Relaxed structures: RuIrO4

In RuIrO4, every Ru atom was replaced by V or W. Each began in the structure of RuIrO4, and the atoms and the lattice relaxed within its symmetry.

RuIrO4 (Cmmm), relaxed in mBEEF (VASP):
{"group": "Cmmm", "cell": {"a": 6.338, "b": 6.343, "c": 3.122}, "sites": [["Ir", "2c", 0, 0.5, 0.5], ["O", "4g", 0.1933, 0.5, 0], ["O", "4j", 0, 0.1931, 0.5], ["Ru", "2a", 0, 0, 0]]}

VIrO4 (Cmmm), spin-polarized, relaxed in r2SCAN (our DFT code):
{"group": "Cmmm", "cell": {"a": 6.35, "b": 6.35, "c": 3.048}, "sites": [["Ir", "2c", 0, 0.5, 0.5], ["O", "4g", 0.1994, 0.5, 0], ["O", "4j", 0, 0.1907, 0.5], ["V", "2a", 0, 0, 0]]}

VIrO4 (Cmmm), spin-polarized, relaxed in mBEEF (VASP):
{"group": "Cmmm", "cell": {"a": 6.357, "b": 6.372, "c": 3.052}, "sites": [["Ir", "2c", 0, 0.5, 0.5], ["O", "4h", 0.1922, 0, 0.5], ["O", "4i", 0, 0.303, 0], ["V", "2a", 0, 0, 0]]}

WIrO4 (Cmmm), relaxed in r2SCAN (our DFT code):
{"group": "Cmmm", "cell": {"a": 6.534, "b": 6.692, "c": 3.024}, "sites": [["Ir", "2c", 0, 0.5, 0.5], ["O", "4g", 0.2063, 0.5, 0], ["O", "4j", 0, 0.1976, 0.5], ["W", "2a", 0, 0, 0]]}

WIrO4 (Cmmm), relaxed in mBEEF (VASP):
{"group": "Cmmm", "cell": {"a": 6.535, "b": 6.697, "c": 3.006}, "sites": [["Ir", "2c", 0, 0.5, 0.5], ["O", "4g", 0.2063, 0.5, 0], ["O", "4j", 0, 0.1982, 0.5], ["W", "2a", 0, 0, 0]]}

WIrO4 (Cmmm), relaxed in HSE06 (our DFT code):
{"group": "Cmmm", "cell": {"a": 6.551, "b": 6.738, "c": 2.965}, "sites": [["Ir", "2c", 0, 0.5, 0.5], ["O", "4g", 0.2091, 0.5, 0], ["O", "4j", 0, 0.2, 0.5], ["W", "2a", 0, 0, 0]]}

VIrO4 (Cmmm), held on the lattice of RuIrO4, spin-polarized, relaxed in r2SCAN (our DFT code):
{"group": "Cmmm", "cell": {"a": 6.336, "b": 6.34, "c": 3.137}, "sites": [["Ir", "2c", 0, 0.5, 0.5], ["O", "4g", 0.1965, 0.5, 0], ["O", "4j", 0, 0.1896, 0.5], ["V", "2a", 0, 0, 0]]}

VIrO4 (Cmmm), held on the lattice of RuIrO4, spin-polarized, relaxed in mBEEF (VASP):
{"group": "Cmmm", "cell": {"a": 6.338, "b": 6.343, "c": 3.122}, "sites": [["Ir", "2c", 0, 0.5, 0.5], ["O", "4g", 0.1946, 0.5, 0], ["O", "4j", 0, 0.1914, 0.5], ["V", "2a", 0, 0, 0]]}
